Trigonal KTe2Se6 from first principles

This crystal was modelled from CsTe2O6 (R-3m) by replacing O by Se, then replacing Cs by K.

The geometry is from r2SCAN (our DFT code, 500 eV cutoff) under symmetry constraints. Values from PBEsol (our DFT code) and the machine-learned potential PET-MAD-S 1.6 follow a separate relaxation.

Computing times, on virtual CPUs of a shared Intel Xeon (Granite Rapids) server
Method | k-points | One run
r2SCAN (our DFT code) | 5×5×5 | 3.1 min on 4 CPUs
r2SCAN (VASP) | 5×5×5 | not given
PBEsol (our DFT code) | 5×5×5 | 2.8 min on 2 CPUs
PET-MAD-S 1.6 | n/a | under 1 s on 1 CPU
One run is the wall time to compute the 18-atom cell from scratch, at fixed geometry with those k-points, plus any analysis of its bands, orbitals and charges, which differs between methods.

A machine-learned potential finds that this structure, once disturbed, distorts and gains at least 149 meV per atom. The density of states is a broadened average over interpolated bands, and can be 20% or more from the value at the Fermi level itself.

data_KTe2Se6
_symmetry_space_group_name_H-M 'R-3m'
_symmetry_Int_Tables_number 166
_cell_length_a 9.512
_cell_length_b 9.512
_cell_length_c 23.978
_cell_angle_alpha 90
_cell_angle_beta 90
_cell_angle_gamma 120
loop_
_atom_site_label
_atom_site_fract_x
_atom_site_fract_y
_atom_site_fract_z
Se1 0.2738 0.1369 0.0197
Se2 0.0437 0.5218 0.1107
Te1 0 0.5 0
Te2 0 0 0.5
K1 0 0 0.1481

Formation energy (eV/atom): r2SCAN gives −0.045, PBEsol gives −0.031, PET-MAD-S 1.6 gives −0.064
Volume per atom (Å³): r2SCAN gives 34.79, PBEsol gives 33.30, PET-MAD-S 1.6 gives 34.48
Density of states within 0.4 eV of E_F (states/eV per atom): r2SCAN gives 0.49, PBEsol gives 0.53

It has no band gap in r2SCAN, and the states at the Fermi level are mainly Se p.

At 0 K, PET-MAD-S 1.6 finds it unstable, with imaginary vibration at the zone centre (down to 59i cm⁻¹).